Relaxed structures: NaHgSe

One point defect at a time was put into NaHgSe: Hg vacancy; Na-on-Hg antisite; Xe interstitial. The perfect cell has 24 atoms. Its lattice was held, and the atoms relaxed.

NaHgSe (C2/m), relaxed in r2SCAN:
{"group": "C2/m", "cell": {"a": 7.33, "b": 5.391, "c": 8.705, "beta": 92.87}, "sites": [["Hg", "4i", 0.1216, 0.5, 0.3958], ["Na", "4i", 0.2448, 0, 0.1322], ["Se", "4i", 0.1376, 0, 0.7991]]}

A neutral Hg vacancy in NaHgSe (C2/m), 24-atom cell, relaxed in r2SCAN (doubtful: the cell, or its vacuum, may be too small for this result):
23
Lattice="7.3273 -5.3905 -0.1828 -7.3273 -5.3905 0.1828 0.2194 5.3905 -8.7023" pbc="T T T"
Na -1.635 -2.613 -7.64
Se -0.311 0 -7.618
Na -1.635 2.613 -7.64
Na 2.588 0 -7.414
Na -5.46 0 -7.311
Se -0.999 -5.391 -6.998
Se 2.927 -2.826 -6.895
Se -4.4 -2.565 -6.712
Hg 1.03 -2.648 -5.268
Hg -2.61 -5.391 -5.07
Hg -6.297 -2.743 -5.085
Hg -2.164 0 -5.078
Hg 6.407 -2.858 -3.697
Hg -0.92 -2.533 -3.515
Hg 2.783 0 -3.482
Se 4.58 -2.731 -1.97
Se -2.748 -2.66 -1.787
Se 0.965 0 -1.745
Na -2.042 -5.391 -1.41
Na 5.391 -5.391 -1.412
Na 1.81 -8.061 -1.068
Na 1.81 -2.72 -1.068
Se 0.733 -5.391 -1.02

A neutral Hg vacancy in NaHgSe (C2/m), 24-atom cell, relaxed in PBEsol (doubtful: the cell, or its vacuum, may be too small for this result):
23
Lattice="7.3101 -5.3647 -0.2109 -7.3101 -5.3647 0.2109 0.2596 5.3647 -8.4097" pbc="T T T"
Na -1.538 -2.598 -7.346
Na -1.538 2.598 -7.346
Se -0.17 0 -7.241
Na 2.814 0 -7.211
Na -5.433 0 -6.948
Se -0.97 -5.365 -6.741
Se 3.018 -2.834 -6.628
Se -4.292 -2.531 -6.417
Hg 1.04 -2.477 -5.143
Hg 1.04 2.477 -5.143
Hg -2.242 0 -5.026
Hg -2.544 -5.365 -4.795
Hg 6.351 -2.984 -3.666
Hg -0.959 -2.381 -3.455
Hg 2.763 0 -3.324
Se 4.544 -2.68 -1.942
Se -2.766 -2.684 -1.731
Se 0.843 0 -1.709
Na -1.936 -5.365 -1.396
Na 5.228 -5.365 -1.42
Na 1.769 -8.046 -1.061
Na 1.769 -2.684 -1.061
Se 0.797 -5.365 -0.957

A neutral Hg vacancy in NaHgSe (C2/m), 24-atom cell, relaxed in HSE06 (doubtful: the cell, or its vacuum, may be too small for this result):
23
Lattice="7.556 -5.3663 0.1089 -7.556 -5.3663 -0.1089 -0.1307 5.3663 -9.1218" pbc="T T T"
Na -2.081 -2.602 -8.12
Se -0.726 0 -8.068
Na -2.081 2.602 -8.12
Na -6.004 0 -7.982
Na 2.168 0 -7.72
Se -1.361 -5.366 -7.452
Se -4.933 -2.575 -7.338
Se 2.623 -2.792 -7.229
Hg -2.985 -5.366 -5.556
Hg -6.753 -2.696 -5.641
Hg 0.803 -2.67 -5.532
Hg -2.529 0 -5.415
Hg -1.036 -2.56 -3.658
Hg 6.52 -2.806 -3.549
Hg 2.825 0 -3.489
Se -2.792 -2.636 -1.883
Se 4.764 -2.731 -1.774
Se 1.077 0 -1.707
Na -2.089 -5.366 -1.473
Na 5.701 -5.366 -1.163
Na 1.916 -8.003 -1.009
Se 0.714 -5.366 -0.993
Na 1.916 -2.729 -1.009

A neutral Na-on-Hg antisite in NaHgSe (C2/m), 24-atom cell, spin-polarized, relaxed in r2SCAN:
24
Lattice="7.3273 -5.3905 -0.1828 -7.3273 -5.3905 0.1828 0.2194 5.3905 -8.7023" pbc="T T T"
Na 1.946 0 -7.687
Na -1.732 -2.711 -7.583
Na -1.732 2.711 -7.583
Se -0.843 0 -7.365
Na -5.075 0 -7.345
Se -0.706 -5.391 -6.901
Se 2.825 -2.645 -6.938
Se -4.502 -2.746 -6.755
Hg -2.608 -5.391 -5.258
Hg 0.956 -2.71 -5.267
Hg -6.371 -2.68 -5.084
Hg -1.919 0 -4.965
Hg 6.424 -2.699 -3.609
Hg 2.859 0 -3.613
Hg -0.903 -2.691 -3.426
Na 3.149 -5.391 -3.095
Se 4.549 -2.916 -1.928
Se 0.69 -5.391 -1.784
Se -2.779 -2.474 -1.745
Se 1.236 0 -1.709
Na -2.1 -5.391 -1.334
Na 5.844 -5.391 -1.228
Na 1.712 -8.008 -1.113
Na 1.712 -2.773 -1.113

A neutral Na-on-Hg antisite in NaHgSe (C2/m), 24-atom cell, spin-polarized, relaxed in PBEsol:
24
Lattice="7.3101 -5.3647 -0.2109 -7.3101 -5.3647 0.2109 0.2596 5.3647 -8.4097" pbc="T T T"
Na 2.128 0 -7.416
Na -1.642 -2.665 -7.265
Na -1.642 2.665 -7.265
Na -4.968 0 -7.122
Se -0.65 0 -7.128
Se 2.903 -2.664 -6.657
Se -0.61 -5.365 -6.644
Se -4.408 -2.701 -6.446
Hg 0.965 -2.737 -5.076
Hg -2.536 -5.365 -5.042
Hg -6.345 -2.628 -4.865
Hg -1.546 0 -4.646
Hg 6.357 -2.651 -3.509
Hg 2.824 0 -3.532
Hg -0.953 -2.714 -3.298
Na 3.095 -5.365 -3.217
Se 4.444 -2.862 -1.88
Se 0.656 -5.365 -1.787
Se -2.866 -2.503 -1.669
Se 1.098 0 -1.736
Na -2.12 -5.365 -1.297
Na 5.695 -5.365 -1.249
Na 1.618 -7.979 -1.086
Na 1.618 -2.751 -1.086

A neutral Na-on-Hg antisite in NaHgSe (C2/m), 24-atom cell, spin-polarized, relaxed in HSE06:
24
Lattice="7.556 -5.3663 0.1089 -7.556 -5.3663 -0.1089 -0.1307 5.3663 -9.1218" pbc="T T T"
Na -2.17 -2.68 -8.091
Na -2.17 2.68 -8.091
Na 1.676 0 -8.005
Na -5.755 0 -7.941
Se -1.151 0 -7.887
Se -5.005 -2.717 -7.371
Se -1.17 -5.366 -7.347
Se 2.551 -2.649 -7.262
Hg -2.524 0 -5.588
Hg 0.742 -2.653 -5.55
Hg 4.553 0 -5.547
Hg 0.742 2.653 -5.55
Hg -1.039 -2.571 -3.63
Hg 2.854 0 -3.56
Hg 6.517 -2.796 -3.521
Na 3.32 -5.366 -2.878
Se -2.822 -2.45 -1.873
Se 4.734 -2.916 -1.764
Se 0.785 -5.366 -1.657
Se 1.272 0 -1.64
Na -2.047 -5.366 -1.464
Na 1.796 -7.973 -1.025
Na 6.06 -5.366 -0.974
Na 1.796 -2.759 -1.025

A neutral Xe interstitial in NaHgSe (C2/m), 24-atom cell, relaxed in r2SCAN (doubtful: the cell, or its vacuum, may be too small for this result):
25
Lattice="7.3273 -5.3905 -0.1828 -7.3273 -5.3905 0.1828 0.2194 5.3905 -8.7023" pbc="T T T"
Xe -0.987 -2.222 -8.474
Na -0.673 2.55 -8.236
Na 1.044 -5.181 -7.461
Na 2.512 0.222 -7.356
Se 2.755 -2.879 -7.311
Se 5.604 -0.082 -7.18
Se -4.699 -2.15 -7.004
Se -0.834 0.46 -6.122
Hg -3.396 0.019 -5.817
Hg 4.781 -1.739 -5.527
Na -2.576 -3.189 -5.297
Hg 1.231 -2.463 -5.301
Hg -6.015 -2.239 -4.49
Hg 2.573 0.229 -4.15
Hg 2.528 -5.039 -3.727
Hg -0.537 1.266 -3.655
Se 4.636 -2.586 -3.169
Hg -0.369 -2.289 -3.216
Na -1.146 -5.552 -2.447
Se -2.586 -3.02 -2.133
Se 0.446 -0.071 -1.624
Na 1.886 -7.973 -1.481
Na 4.736 -5.559 -1.357
Se 1.444 -4.925 -1.354
Na 2.456 -2.186 -1.324

A neutral Xe interstitial in NaHgSe (C2/m), 24-atom cell, relaxed in PBEsol (doubtful: the cell, or its vacuum, may be too small for this result):
25
Lattice="7.3101 -5.3647 -0.2109 -7.3101 -5.3647 0.2109 0.2596 5.3647 -8.4097" pbc="T T T"
Xe -0.903 -2.269 -8.138
Na -0.731 2.453 -8
Se 2.766 -2.915 -7.108
Na 2.563 0.213 -7.126
Na 1.071 -5.222 -7.046
Se 5.613 -0.144 -6.982
Se -4.525 -2.152 -6.744
Se -0.781 0.395 -5.877
Hg -3.319 0.042 -5.548
Hg 4.689 -1.838 -5.409
Na -2.373 -3.163 -5.157
Hg 1.249 -2.386 -5.088
Hg -5.773 -2.282 -4.365
Hg 2.61 0.186 -3.942
Hg 2.404 -4.957 -3.603
Hg -0.365 1.424 -3.5
Se 4.653 -2.685 -3.039
Hg -0.332 -2.252 -2.975
Na -1.28 -5.523 -2.506
Se -2.68 -2.979 -2.168
Na 1.823 -7.806 -1.459
Na 4.808 -5.492 -1.468
Se 0.475 -0.077 -1.5
Se 1.192 -4.763 -1.305
Na 2.464 -2.135 -1.339
